Relaxed structures from a DFT study of interstitial Mn in AlN (P63mc)

They can include metastable forms and reference structures, such as a clean host or a free molecule. Learned potentials proposed many of the starting structures, and made any amorphous part.

A periodic cell (Al78MnN78, charge +1), relaxed in r2SCAN:
157
Lattice="10.8748 2.6908 4.9791 6.2141 5.3816 -9.9581 -1.5535 8.0724 9.9581" pbc="T T T"
Mn 6.212 5.385 -9.156
Al 7.792 6.3 -7.444
N 4.659 6.278 -5.567
N 7.753 6.281 -5.566
N 10.847 6.273 -5.569
Al 4.655 4.484 -4.971
Al 7.765 4.487 -4.97
Al 6.207 7.182 -4.972
Al 9.309 7.176 -4.973
Al 12.377 7.173 -4.976
N 4.657 4.489 -3.074
N 7.764 4.487 -3.073
N 6.211 7.181 -3.075
N 9.317 7.171 -3.077
N 12.419 7.173 -3.078
N 15.505 7.161 -3.105
N 7.77 9.854 -3.091
N 10.873 9.867 -3.083
N 13.969 9.877 -3.071
Al 3.105 3.595 -2.484
Al 6.211 3.593 -2.484
Al 4.659 6.284 -2.484
Al 7.762 6.28 -2.484
Al 10.867 6.273 -2.48
Al 13.966 6.271 -2.484
Al 6.216 8.972 -2.485
Al 9.325 8.963 -2.495
Al 12.42 8.97 -2.487
Al 15.502 8.99 -2.466
N 3.102 3.593 -0.583
N 6.212 3.593 -0.585
N 4.659 6.285 -0.585
N 7.765 6.277 -0.585
N 10.877 6.275 -0.577
N 13.981 6.276 -0.59
N 6.217 8.976 -0.584
N 9.337 8.955 -0.599
N 12.434 8.971 -0.592
N 7.872 11.602 -0.643
N 10.898 11.654 -0.598
N 13.994 11.664 -0.587
N 1.527 0.886 -0.54
N 4.662 11.694 -0.538
Al 6.393 12.459 -0.081
Al 3.113 1.802 0.019
Al 1.576 4.534 0.005
Al 4.663 4.492 0.007
Al 7.764 4.486 0.013
Al 10.873 4.485 0.015
Al 3.113 7.189 0.01
Al 6.214 7.176 0.006
Al 9.319 7.172 -0.006
Al 12.433 7.182 -0.004
Al 7.795 9.829 -0.001
Al 4.663 9.862 0.023
Al 10.882 9.862 -0.003
Al 13.98 9.872 0.006
Al 9.37 12.555 -0.002
Al 12.439 12.551 -0.004
N -0.005 1.831 1.873
N 3.111 1.803 1.907
N 1.554 4.495 1.903
N 4.663 4.49 1.905
N 7.774 4.481 1.921
N 10.874 4.497 1.932
N 3.107 7.181 1.91
N 6.219 7.177 1.904
N 9.311 7.187 1.889
N 12.439 7.191 1.891
N 4.66 9.857 1.913
N 7.768 9.87 1.894
N 10.874 9.864 1.895
N 13.986 9.877 1.903
N 6.239 12.545 1.873
N 12.424 12.544 1.892
N 9.323 12.556 1.894
N 15.537 12.571 1.92
Al 10.875 6.323 2.447
Al 12.392 14.332 2.446
Al 3.11 3.598 2.493
Al 6.211 3.586 2.492
Al 9.323 3.588 2.504
Al 1.552 6.289 2.499
Al 4.665 6.284 2.491
Al 7.77 6.282 2.492
Al 3.099 8.971 2.5
Al 6.221 8.967 2.498
Al 9.32 8.977 2.491
Al 12.433 8.984 2.49
Al 4.659 11.628 2.517
Al 7.777 11.656 2.495
Al 10.871 11.651 2.491
Al 13.981 11.666 2.496
Al 9.317 14.348 2.492
N 10.875 6.406 4.341
N 12.32 14.293 4.34
N -0.005 3.592 4.388
N 3.107 3.586 4.389
N 6.215 3.583 4.394
N 9.345 3.576 4.439
N 1.553 6.28 4.402
N 4.666 6.281 4.389
N 7.774 6.279 4.394
N 3.104 8.976 4.398
N 6.212 8.973 4.396
N 9.306 8.994 4.389
N 12.435 9 4.39
N 10.853 11.649 4.389
N 4.657 11.665 4.395
N 7.757 11.666 4.388
N 13.981 11.676 4.397
Al 10.872 4.695 4.896
Al 13.802 15.148 4.896
Al 1.555 4.48 4.973
Al 4.658 4.489 4.978
Al 7.757 4.491 4.998
Al 3.115 7.179 4.973
Al 6.215 7.18 4.983
Al 9.297 7.222 4.982
Al 1.551 9.867 4.992
Al 4.66 9.866 4.989
Al 7.757 9.879 4.99
Al 10.865 9.868 4.987
Al 12.398 12.52 4.984
Al 9.309 12.555 4.986
N 0.008 7.175 6.91
N 3.122 7.181 6.867
N 6.219 7.183 6.882
N 9.32 7.19 6.879
N 1.544 9.867 6.899
N 4.657 9.87 6.887
N 7.764 9.873 6.89
N 10.871 9.87 6.888
N 9.315 12.555 6.887
N 12.418 12.554 6.881
Al 1.589 6.261 7.423
Al 4.67 6.279 7.463
Al 7.769 6.291 7.474
Al 10.872 6.3 7.473
Al -0.004 8.972 7.485
Al 3.106 8.969 7.469
Al 6.212 8.975 7.476
Al 9.317 8.981 7.484
Al 7.762 11.664 7.483
Al 10.865 11.66 7.484
N 3.099 8.965 9.369
N 6.213 8.971 9.381
N 9.32 8.976 9.389
N 7.766 11.662 9.389
N 10.871 11.661 9.388
Al 9.323 7.182 9.971
Al 4.653 9.873 9.952
Al 7.764 9.869 9.973
Al 10.877 9.868 9.973
N 4.644 9.87 11.847
N 7.76 9.864 11.89
Al 9.322 8.976 12.465

A periodic cell (Al78MnN78, charge -1, atomic moments summing to 1.9 μB), relaxed in r2SCAN:
157
Lattice="10.8748 2.6908 4.9791 6.2141 5.3816 -9.9581 -1.5535 8.0724 9.9581" pbc="T T T"
Mn 6.221 5.381 -8.662
Al 7.764 6.282 -7.376
N 10.864 6.274 -5.556
N 4.639 6.293 -5.497
N 7.782 6.295 -5.494
Al 4.649 4.485 -4.964
Al 7.769 4.486 -4.963
Al 6.209 7.19 -4.964
Al 12.413 7.173 -4.969
Al 9.33 7.188 -4.95
N 4.651 4.486 -3.059
N 7.762 4.489 -3.059
N 15.38 7.104 -3.107
N 6.206 7.188 -3.06
N 9.316 7.183 -3.054
N 12.383 7.171 -3.07
N 7.771 9.862 -3.079
N 10.873 9.87 -3.071
N 13.974 9.871 -3.054
Al 3.104 3.585 -2.474
Al 6.206 3.587 -2.488
Al 4.657 6.283 -2.481
Al 7.757 6.288 -2.488
Al 10.855 6.279 -2.472
Al 13.93 6.259 -2.476
Al 6.214 8.979 -2.474
Al 9.323 8.974 -2.478
Al 12.431 8.965 -2.482
Al 15.534 8.973 -2.402
N 1.577 0.914 -0.621
N 3.104 3.592 -0.572
N 6.206 3.589 -0.588
N 4.66 6.286 -0.577
N 7.762 6.282 -0.588
N 10.868 6.277 -0.575
N 13.964 6.272 -0.57
N 6.218 8.975 -0.572
N 9.331 8.966 -0.582
N 12.428 8.968 -0.578
N 4.661 11.638 -0.62
N 7.824 11.632 -0.631
N 10.888 11.656 -0.585
N 13.986 11.665 -0.582
Al 6.292 12.517 -0.051
Al 3.098 1.791 0.03
Al 1.554 4.5 0.013
Al 4.657 4.49 0.01
Al 7.755 4.49 -0.002
Al 10.87 4.485 0.007
Al 3.108 7.186 0.014
Al 6.214 7.183 0.011
Al 9.313 7.176 0.003
Al 12.425 7.177 0.01
Al 4.664 9.883 0.032
Al 7.781 9.862 0.014
Al 10.879 9.864 0.01
Al 13.968 9.878 0.031
Al 9.337 12.551 0.014
Al 12.435 12.553 0.005
N 3.106 1.802 1.93
N -0.015 1.97 1.871
N 1.566 4.528 1.91
N 4.658 4.495 1.909
N 7.752 4.492 1.889
N 10.873 4.49 1.899
N 3.11 7.191 1.913
N 6.216 7.181 1.911
N 9.316 7.172 1.897
N 12.434 7.182 1.905
N 7.796 9.839 1.912
N 4.663 9.871 1.932
N 10.883 9.859 1.91
N 13.975 9.878 1.929
N 6.37 12.473 1.87
N 9.365 12.55 1.911
N 12.439 12.55 1.899
N 15.536 12.555 1.9
Al 3.099 3.594 2.499
Al 6.208 3.59 2.5
Al 9.308 3.596 2.477
Al 1.557 6.302 2.5
Al 4.661 6.289 2.498
Al 7.766 6.278 2.499
Al 10.874 6.293 2.47
Al 3.105 8.989 2.498
Al 6.22 8.982 2.503
Al 9.333 8.958 2.501
Al 12.433 8.971 2.506
Al 7.819 11.634 2.509
Al 10.895 11.653 2.502
Al 13.989 11.671 2.511
Al 9.313 14.346 2.499
Al 12.411 14.345 2.468
Al 4.663 11.669 2.584
N 10.874 6.34 4.349
N 12.375 14.325 4.349
N -0.001 3.611 4.408
N 3.106 3.596 4.402
N 6.207 3.589 4.401
N 9.289 3.608 4.352
N 1.555 6.29 4.4
N 4.663 6.284 4.398
N 7.767 6.283 4.401
N 3.103 8.974 4.399
N 6.216 8.971 4.408
N 9.321 8.976 4.399
N 12.43 8.983 4.403
N 7.778 11.654 4.418
N 10.873 11.655 4.4
N 13.983 11.669 4.41
N 4.657 11.64 4.466
Al 10.869 4.567 4.928
Al 13.908 15.215 4.928
Al 1.553 4.491 4.985
Al 4.659 4.489 4.988
Al 7.77 4.483 5.004
Al 3.112 7.184 4.98
Al 6.217 7.178 4.99
Al 9.318 7.188 4.992
Al 1.55 9.868 4.987
Al 4.658 9.852 5.011
Al 7.768 9.868 4.997
Al 10.872 9.868 4.993
Al 9.321 12.556 4.995
Al 12.42 12.555 4.994
N 0.008 7.173 6.879
N 3.118 7.179 6.874
N 6.216 7.179 6.889
N 9.304 7.217 6.888
N 1.56 9.869 6.878
N 4.656 9.856 6.907
N 7.756 9.875 6.897
N 10.866 9.871 6.893
N 12.4 12.534 6.891
N 9.31 12.558 6.897
Al 1.572 6.272 7.448
Al 4.666 6.279 7.476
Al 7.776 6.279 7.476
Al 10.873 6.34 7.482
Al 0.005 8.974 7.461
Al 3.1 8.966 7.486
Al 6.211 8.967 7.484
Al 9.31 8.986 7.481
Al 7.756 11.665 7.479
Al 10.86 11.656 7.48
N 3.105 8.966 9.384
N 6.214 8.969 9.383
N 9.317 8.979 9.379
N 7.76 11.664 9.377
N 10.868 11.66 9.378
Al 9.32 7.181 9.967
Al 4.653 9.869 9.961
Al 7.764 9.872 9.965
Al 10.873 9.869 9.966
N 4.65 9.873 11.855
N 7.76 9.867 11.857
Al 9.32 8.967 12.441

A periodic cell (Al78MnN78, atomic moments summing to 2.8 μB), relaxed in r2SCAN:
157
Lattice="10.8748 2.6908 4.9791 6.2141 5.3816 -9.9581 -1.5535 8.0724 9.9581" pbc="T T T"
Al 7.768 6.309 -7.506
N 4.656 6.306 -5.604
N 7.766 6.333 -5.626
N 10.85 6.267 -5.542
Al 4.584 4.524 -5.09
Al 6.209 7.187 -4.986
Al 12.418 7.195 -5.014
Al 9.313 7.181 -4.941
N 7.934 4.524 -3.297
N 4.624 4.499 -3.225
N 6.217 7.186 -3.091
N 9.298 7.164 -3.053
N 12.413 7.182 -3.1
N 10.869 9.868 -3.089
N 13.974 9.86 -3.097
N 15.547 7.164 -3.034
N 7.757 9.877 -3.05
Al 3.096 3.56 -2.482
Al 7.734 6.222 -2.486
Al 4.681 6.291 -2.483
Al 10.866 6.277 -2.496
Al 13.951 6.275 -2.521
Al 6.213 8.968 -2.479
Al 9.32 8.965 -2.498
Al 12.419 8.972 -2.503
Al 15.529 8.988 -2.519
Mn 5.468 4.01 -1.569
N 1.562 0.897 -0.574
N 7.773 6.277 -0.581
N 10.872 6.274 -0.59
N 13.952 6.265 -0.628
N 6.207 8.955 -0.576
N 9.332 8.97 -0.598
N 12.433 8.965 -0.594
N 4.665 11.655 -0.567
N 7.762 11.659 -0.573
N 10.879 11.658 -0.595
N 13.977 11.662 -0.584
N 3.055 3.611 -0.538
N 4.614 6.299 -0.543
Al 3.12 1.805 0.011
Al 10.86 4.483 0.004
Al 3.071 7.201 0.012
Al 6.207 7.151 0.008
Al 9.322 7.179 -0.006
Al 12.414 7.173 -0.001
Al 4.663 9.862 0.011
Al 7.776 9.854 -0.024
Al 10.88 9.866 -0.007
Al 13.975 9.874 0.003
Al 6.216 12.557 0.011
Al 9.328 12.555 -0.013
N 6.157 3.617 0.113
Al 7.778 4.51 0.087
Al 4.462 4.593 0.311
N -0.004 1.808 1.891
N 3.119 1.806 1.908
N 1.525 4.487 1.925
N 10.885 4.478 1.908
N 6.209 7.148 1.904
N 3.086 7.179 1.908
N 9.328 7.184 1.896
N 12.43 7.167 1.903
N 7.785 9.849 1.865
N 4.663 9.86 1.935
N 10.887 9.866 1.894
N 13.991 9.861 1.907
N 6.217 12.553 1.933
N 9.332 12.552 1.882
N 12.442 12.55 1.901
N 15.533 12.558 1.913
N 7.845 4.522 1.988
N 4.554 4.542 2.122
Al 6.215 3.586 2.329
Al 6.251 8.943 2.442
Al 7.805 11.634 2.435
Al 9.343 3.582 2.529
Al 1.54 6.278 2.513
Al 7.784 6.29 2.522
Al 10.869 6.275 2.488
Al 3.071 8.964 2.459
Al 9.34 8.967 2.482
Al 12.433 8.963 2.493
Al 4.672 11.651 2.509
Al 10.884 11.66 2.481
Al 13.984 11.656 2.495
Al 9.312 14.329 2.523
Al 12.441 14.333 2.526
Al 3.044 3.575 2.583
Al 4.639 6.335 2.578
N 6.207 3.59 4.341
N 3.052 8.941 4.338
N 6.272 8.927 4.32
N 7.835 11.626 4.314
N -0.017 3.599 4.402
N 9.337 3.569 4.424
N 1.534 6.276 4.412
N 7.77 6.28 4.412
N 10.855 6.277 4.387
N 9.333 8.962 4.383
N 12.413 8.973 4.395
N 10.886 11.658 4.381
N 13.978 11.675 4.4
N 12.441 14.352 4.422
N 3.073 3.585 4.456
N 4.649 6.32 4.453
N 4.697 11.636 4.499
Al 4.667 9.69 4.811
Al 6.37 12.633 4.803
Al 7.752 4.469 4.947
Al 1.529 4.491 5.017
Al 4.666 4.484 4.952
Al 10.877 4.49 4.978
Al 3.076 7.174 5.019
Al 6.232 7.165 5.007
Al 9.314 7.174 4.989
Al 12.377 7.185 5.001
Al 1.532 9.861 4.972
Al 7.785 9.854 4.957
Al 10.869 9.87 4.983
Al 9.344 12.548 4.985
Al 12.421 12.562 4.977
Al 13.99 15.239 5.007
Al 4.857 11.549 6.536
N 4.708 9.705 6.668
N -0.011 7.172 6.893
N 3.091 7.196 6.908
N 6.229 7.161 6.897
N 9.313 7.178 6.888
N 1.544 9.855 6.867
N 7.768 9.865 6.862
N 10.869 9.863 6.885
N 9.343 12.549 6.881
N 12.413 12.557 6.867
Al 1.548 6.291 7.487
Al 4.654 6.281 7.459
Al 7.768 6.264 7.471
Al 10.854 6.286 7.485
Al 0.004 8.963 7.477
Al 3.136 9.025 7.471
Al 6.222 8.954 7.46
Al 9.313 8.969 7.475
Al 7.786 11.66 7.455
Al 10.874 11.652 7.476
N 3.11 8.966 9.374
N 6.19 8.985 9.363
N 9.3 8.977 9.376
N 7.741 11.672 9.359
N 10.857 11.654 9.372
Al 6.209 7.182 9.956
Al 9.307 7.183 9.97
Al 4.642 9.84 10.05
Al 7.743 9.879 9.965
Al 10.855 9.867 9.973
N 4.662 9.778 11.95
N 7.765 9.865 11.869
Al 9.316 8.967 12.461

A periodic cell (Al78MnN78, charge +2, atomic moments summing to 0.9 μB), relaxed in r2SCAN:
157
Lattice="10.8748 2.6908 4.9791 6.2141 5.3816 -9.9581 -1.5535 8.0724 9.9581" pbc="T T T"
Mn 6.214 5.383 -9.177
Al 7.826 6.317 -7.416
N 4.662 6.276 -5.553
N 7.759 6.279 -5.554
N 10.845 6.271 -5.568
Al 4.662 4.483 -4.953
Al 7.764 4.486 -4.951
Al 6.211 7.176 -4.953
Al 9.316 7.178 -4.958
Al 12.374 7.171 -4.974
N 4.664 4.485 -3.064
N 7.772 4.482 -3.061
N 6.216 7.174 -3.064
N 9.327 7.167 -3.067
N 12.435 7.174 -3.078
N 15.561 7.191 -3.123
N 7.772 9.846 -3.093
N 10.875 9.865 -3.083
N 13.966 9.878 -3.071
Al 3.11 3.593 -2.48
Al 6.218 3.588 -2.474
Al 4.661 6.281 -2.475
Al 7.771 6.276 -2.474
Al 10.878 6.269 -2.477
Al 13.975 6.27 -2.488
Al 6.221 8.966 -2.481
Al 9.329 8.961 -2.491
Al 12.416 8.97 -2.482
Al 15.471 9.006 -2.436
N 3.098 3.587 -0.579
N 6.216 3.59 -0.576
N 4.66 6.285 -0.577
N 7.769 6.274 -0.577
N 10.888 6.27 -0.575
N 14.001 6.279 -0.598
N 9.341 8.949 -0.594
N 6.216 8.98 -0.581
N 12.44 8.968 -0.59
N 7.882 11.595 -0.643
N 10.905 11.651 -0.595
N 14 11.659 -0.583
N 1.513 0.875 -0.539
N 4.663 11.71 -0.538
Al 6.403 12.451 -0.132
Al 3.119 1.801 0.019
Al 1.578 4.537 0.004
Al 4.663 4.489 0.005
Al 7.771 4.482 0.014
Al 10.882 4.483 0.015
Al 3.112 7.189 0.007
Al 6.217 7.174 0.006
Al 9.328 7.167 -0.004
Al 12.444 7.179 -0.006
Al 7.799 9.822 0
Al 4.662 9.856 0.024
Al 10.886 9.858 -0.001
Al 13.979 9.872 0.018
Al 12.445 12.548 -0.004
Al 9.378 12.551 -0.004
N -0.003 1.766 1.855
N 3.118 1.806 1.905
N 1.553 4.481 1.899
N 4.665 4.488 1.902
N 7.776 4.48 1.925
N 10.877 4.5 1.939
N 3.106 7.172 1.906
N 6.216 7.172 1.904
N 9.309 7.188 1.892
N 12.448 7.189 1.89
N 4.659 9.846 1.911
N 7.758 9.874 1.894
N 10.872 9.864 1.898
N 13.988 9.872 1.91
N 12.425 12.54 1.893
N 6.185 12.575 1.856
N 9.312 12.558 1.893
N 15.542 12.566 1.923
Al 10.879 6.333 2.44
Al 12.386 14.326 2.441
Al 3.117 3.601 2.498
Al 6.212 3.588 2.495
Al 9.326 3.587 2.486
Al 1.552 6.28 2.5
Al 4.663 6.279 2.496
Al 7.769 6.282 2.494
Al 3.099 8.956 2.503
Al 6.22 8.956 2.501
Al 9.318 8.979 2.49
Al 12.432 8.982 2.49
Al 4.66 11.588 2.544
Al 7.772 11.656 2.488
Al 10.868 11.651 2.489
Al 13.983 11.661 2.495
Al 9.324 14.349 2.494
N 10.875 6.412 4.341
N 12.314 14.287 4.341
N 0 3.573 4.38
N 3.111 3.583 4.391
N 6.223 3.578 4.397
N 9.362 3.564 4.442
N 1.555 6.273 4.402
N 4.669 6.277 4.392
N 7.78 6.274 4.396
N 3.107 8.972 4.399
N 6.214 8.97 4.398
N 9.303 8.996 4.389
N 12.433 9.001 4.391
N 10.848 11.648 4.387
N 4.661 11.658 4.407
N 7.745 11.672 4.378
N 13.981 11.681 4.398
Al 10.874 4.702 4.848
Al 13.795 15.14 4.849
Al 1.557 4.473 4.971
Al 4.662 4.487 4.979
Al 7.755 4.492 5
Al 3.117 7.174 4.971
Al 6.217 7.176 4.984
Al 9.296 7.226 4.982
Al 1.557 9.866 4.99
Al 4.662 9.855 5.001
Al 7.756 9.881 4.991
Al 10.864 9.867 4.988
Al 12.394 12.514 4.983
Al 9.306 12.553 4.987
N 0.017 7.17 6.914
N 3.129 7.18 6.866
N 6.221 7.181 6.881
N 9.325 7.174 6.878
N 1.549 9.866 6.901
N 4.664 9.867 6.895
N 7.771 9.869 6.892
N 10.876 9.865 6.89
N 9.321 12.551 6.888
N 12.43 12.558 6.88
Al 1.602 6.252 7.415
Al 4.674 6.276 7.465
Al 7.765 6.293 7.479
Al 10.875 6.29 7.469
Al 0.001 8.969 7.462
Al 3.112 8.966 7.471
Al 6.219 8.971 7.481
Al 9.323 8.973 7.484
Al 7.771 11.658 7.491
Al 10.872 11.657 7.482
N 3.096 8.961 9.371
N 6.219 8.969 9.386
N 9.326 8.968 9.39
N 7.775 11.657 9.397
N 10.879 11.657 9.388
Al 9.329 7.174 9.97
Al 4.656 9.868 9.951
Al 7.771 9.862 9.972
Al 10.882 9.864 9.969
N 4.645 9.872 11.847
N 7.758 9.859 11.898
Al 9.326 8.973 12.441

A periodic cell (Al78MnN78, charge +4, atomic moments summing to 2.8 μB), relaxed in r2SCAN:
157
Lattice="10.8748 2.6908 4.9791 6.2141 5.3816 -9.9581 -1.5535 8.0724 9.9581" pbc="T T T"
Al 7.92 6.362 -8.332
Mn 6.404 5.489 -6.625
N 4.79 6.242 -5.677
N 10.854 6.268 -5.568
N 7.663 6.214 -5.484
Al 9.335 7.183 -4.986
Al 12.413 7.174 -4.972
Al 4.607 4.454 -4.917
Al 6.205 7.299 -4.833
N 4.687 4.5 -3.074
N 9.307 7.16 -3.093
N 12.431 7.177 -3.067
N 7.765 9.869 -3.064
N 10.84 9.869 -3.081
N 7.788 4.47 -2.998
N 6.217 7.182 -3.01
N 15.583 7.203 -3.038
Al 15.329 9.04 -2.669
Al 3.108 3.622 -2.49
Al 10.87 6.268 -2.469
Al 13.951 6.258 -2.46
Al 9.309 8.963 -2.479
Al 12.364 8.971 -2.494
Al 6.222 3.591 -2.431
Al 4.662 6.285 -2.438
Al 7.781 6.277 -2.432
Al 6.224 8.99 -2.446
N 3.13 3.646 -0.612
N 6.22 3.588 -0.553
N 4.669 6.292 -0.565
N 7.78 6.276 -0.555
N 10.876 6.273 -0.567
N 13.984 6.276 -0.567
N 6.238 8.966 -0.569
N 9.336 8.961 -0.581
N 12.456 8.964 -0.601
N 7.787 11.655 -0.567
N 10.89 11.653 -0.589
N 14.002 11.653 -0.591
N 4.64 11.624 -0.547
N 1.588 0.911 -0.386
Al 3.292 1.891 -0.109
Al 6.211 12.463 -0.095
Al 1.563 4.502 0.012
Al 4.684 4.515 0.029
Al 7.779 4.486 0.036
Al 3.101 7.16 0.022
Al 6.229 7.171 0.024
Al 9.329 7.176 0.027
Al 12.413 7.179 0.013
Al 4.652 9.785 -0.04
Al 7.793 9.852 0.02
Al 10.884 9.866 0.007
Al 13.964 9.886 -0.006
Al 9.353 12.556 0.003
Al 12.432 12.557 0.007
Al 10.886 4.487 0.05
N 3.236 1.86 1.805
N 1.548 4.457 1.911
N 4.67 4.495 1.914
N 7.773 4.485 1.934
N 3.096 7.144 1.919
N 6.226 7.162 1.914
N 9.328 7.186 1.921
N 12.431 7.184 1.904
N 4.655 9.734 1.863
N 14.01 9.846 1.871
N 7.762 9.89 1.918
N 10.882 9.871 1.902
N 15.539 12.547 1.925
N 9.307 12.566 1.903
N 12.431 12.551 1.905
N -0.003 1.698 1.958
N 10.891 4.483 1.987
N 6.133 12.598 1.958
Al 4.618 11.449 2.313
Al 3.126 3.613 2.493
Al 6.211 3.583 2.491
Al 9.307 3.58 2.494
Al 1.545 6.265 2.512
Al 4.669 6.279 2.504
Al 7.778 6.285 2.497
Al 10.877 6.305 2.502
Al 3.077 8.913 2.504
Al 6.248 8.93 2.494
Al 9.333 8.979 2.506
Al 12.429 8.976 2.495
Al 13.975 11.646 2.487
Al 7.798 11.66 2.537
Al 10.877 11.658 2.498
Al 9.361 14.349 2.496
Al 12.436 14.336 2.508
N 4.696 11.792 4.285
N 0.002 3.607 4.418
N 3.083 3.572 4.383
N 6.181 3.577 4.387
N 9.28 3.583 4.431
N 1.553 6.29 4.416
N 4.66 6.284 4.4
N 7.765 6.304 4.394
N 10.877 6.288 4.418
N 3.118 8.999 4.403
N 6.223 8.997 4.387
N 9.332 8.972 4.404
N 12.431 8.97 4.392
N 13.966 11.633 4.382
N 7.79 11.652 4.418
N 10.876 11.659 4.398
N 12.421 14.342 4.422
Al 7.692 4.519 4.927
Al 10.795 4.519 4.883
Al 1.564 4.507 5.003
Al 4.64 4.487 4.98
Al 3.115 7.179 4.987
Al 6.205 7.189 4.986
Al 9.315 7.191 4.995
Al 4.681 9.85 4.975
Al 1.551 9.858 5.016
Al 7.795 9.85 5.009
Al 10.884 9.868 4.996
Al 12.426 12.539 4.99
Al 9.349 12.552 5.011
Al 13.961 15.234 4.951
Al 6.324 12.482 5.134
N 7.651 4.549 6.833
N 3.112 7.184 6.881
N 6.199 7.207 6.882
N 9.333 7.155 6.9
N 1.565 9.878 6.936
N 4.679 9.911 6.85
N 7.787 9.868 6.903
N 10.882 9.863 6.899
N 9.333 12.552 6.906
N 12.44 12.558 6.898
N 0.005 7.187 6.962
Al 3.149 8.969 7.447
Al 1.581 6.275 7.476
Al 4.66 6.282 7.47
Al 7.74 6.33 7.47
Al 10.883 6.295 7.515
Al 0.022 8.98 7.504
Al 6.227 8.989 7.481
Al 9.337 8.968 7.498
Al 7.808 11.643 7.54
Al 10.881 11.651 7.502
N 3.182 8.958 9.334
N 6.241 8.97 9.377
N 9.336 8.976 9.404
N 7.786 11.659 9.429
N 10.882 11.664 9.413
Al 9.316 7.197 9.985
Al 4.71 9.864 9.983
Al 7.78 9.863 9.991
Al 10.881 9.874 10.001
N 4.688 9.858 11.875
N 7.776 9.859 11.901
Al 9.314 8.952 12.456

A periodic cell (Al32MnN32, charge -1, atomic moments summing to 2 μB), relaxed in r2SCAN:
65
Lattice="7.7677 2.6908 -4.9791 -1.5535 8.0724 -4.9791 7.7677 2.6908 4.9791" pbc="T T T"
N 4.738 9.761 -8.209
N 7.81 9.854 -8.017
Al 6.234 8.972 -7.44
Al 3.157 9.103 -7.386
N 7.775 6.344 -5.58
N 10.826 11.669 -5.555
N 4.674 6.294 -5.515
N 3.126 8.907 -5.463
N 6.211 8.948 -5.527
N 9.323 8.986 -5.509
Al 7.926 4.539 -5.19
Al 12.458 12.457 -5.111
Al 7.753 9.862 -4.958
Al 3.121 7.126 -4.892
Al 0.049 7.163 -4.942
Al 6.222 7.151 -4.923
Al 9.294 7.2 -4.907
Al 10.832 9.941 -4.872
Al 4.667 9.769 -4.831
Al 6.478 3.589 -3.319
N 8.038 4.564 -3.321
N 4.642 4.426 -3.186
N 7.777 9.83 -3.071
N 1.58 4.474 -3.042
N 10.939 4.474 -3.04
N 3.148 7.1 -2.999
N 6.231 7.104 -3.03
N 9.307 7.195 -3.015
N 10.86 9.939 -2.984
N 14.006 9.862 -3.027
N 12.349 7.25 -2.873
N 4.697 9.739 -2.901
Al 3.114 3.525 -2.465
Al 0.024 3.614 -2.466
Al 9.371 3.586 -2.49
Al 7.774 6.205 -2.456
Al 4.716 6.151 -2.357
Al 1.588 6.25 -2.427
Al 10.835 6.262 -2.437
Al 3.115 8.895 -2.439
Al 6.278 8.888 -2.441
Al 9.343 8.981 -2.428
Al 12.416 9.051 -2.405
Mn 5.387 3.599 -1.493
N 1.666 0.845 -0.621
N 9.293 3.581 -0.586
N 10.839 6.249 -0.567
N 6.307 8.935 -0.576
N 3.062 3.608 -0.498
N 7.772 6.25 -0.542
N 9.347 8.937 -0.535
N 14.052 6.272 -0.437
N 4.62 6.419 -0.44
Al 12.4 7.17 -0.091
Al 3.155 1.797 0.045
Al 10.851 4.477 0.019
Al 9.321 7.155 0.044
Al 7.745 4.466 0.05
Al 6.236 7.181 0.067
N 6.162 3.543 0.207
Al 4.528 4.662 0.231
N 10.86 4.446 1.888
N 7.846 4.508 2.032
Al 6.217 3.565 2.213
Al 9.37 3.537 2.492

A periodic cell (Al32MnN32, atomic moments summing to 2.7 μB), relaxed in r2SCAN:
65
Lattice="7.7677 2.6908 -4.9791 -1.5535 8.0724 -4.9791 7.7677 2.6908 4.9791" pbc="T T T"
N 4.665 9.866 -8.046
N 7.73 9.895 -8.039
Al 3.099 8.998 -7.479
Al 6.2 8.971 -7.447
N 4.659 6.307 -5.576
N 3.092 9.042 -5.585
N 7.737 6.284 -5.527
N 6.2 8.986 -5.55
N 9.29 8.994 -5.527
N 10.862 11.695 -5.527
Al 7.769 4.493 -4.955
Al -0.019 7.195 -4.96
Al 6.192 7.197 -4.957
Al 9.291 7.194 -4.964
Al 3.088 7.291 -5.023
Al 4.652 9.887 -4.959
Al 10.85 9.894 -4.965
Al 12.429 12.564 -4.957
Al 7.738 9.893 -4.949
Mn 3.095 5.393 -3.773
N 7.776 4.493 -3.065
N 10.858 4.519 -3.061
N 6.212 7.21 -3.063
N 9.297 7.2 -3.063
N 12.415 7.191 -3.063
N 4.653 9.891 -3.067
N 7.739 9.892 -3.062
N 10.849 9.889 -3.063
N 13.949 9.875 -3.061
N 1.423 4.445 -3.033
N 4.755 4.442 -3.029
N 3.086 7.315 -3.031
Al 6.248 3.575 -2.451
Al 9.319 3.61 -2.468
Al 7.747 6.284 -2.501
Al 10.853 6.307 -2.487
Al 6.199 8.994 -2.469
Al 9.292 8.995 -2.487
Al 12.4 8.987 -2.488
Al 3.089 3.539 -2.421
Al -0.06 3.577 -2.445
Al 1.478 6.327 -2.423
Al 4.7 6.332 -2.422
Al 3.093 9.037 -2.447
N 1.549 0.916 -0.571
N 6.211 3.597 -0.556
N 9.306 3.605 -0.571
N 7.702 6.265 -0.608
N 10.855 6.282 -0.594
N 14.017 6.267 -0.605
N 6.203 8.975 -0.571
N 9.286 8.995 -0.593
N 3.084 3.606 -0.548
N 4.64 6.3 -0.548
Al 3.088 1.818 0.031
Al 4.651 4.498 0.01
Al 7.751 4.492 0.022
Al 10.854 4.507 0.021
Al 9.213 7.145 -0.041
Al 12.5 7.145 -0.048
Al 6.189 7.191 0.032
N 7.748 4.49 1.914
N 10.852 4.483 1.915
Al 6.209 3.597 2.481
Al 9.301 3.602 2.51
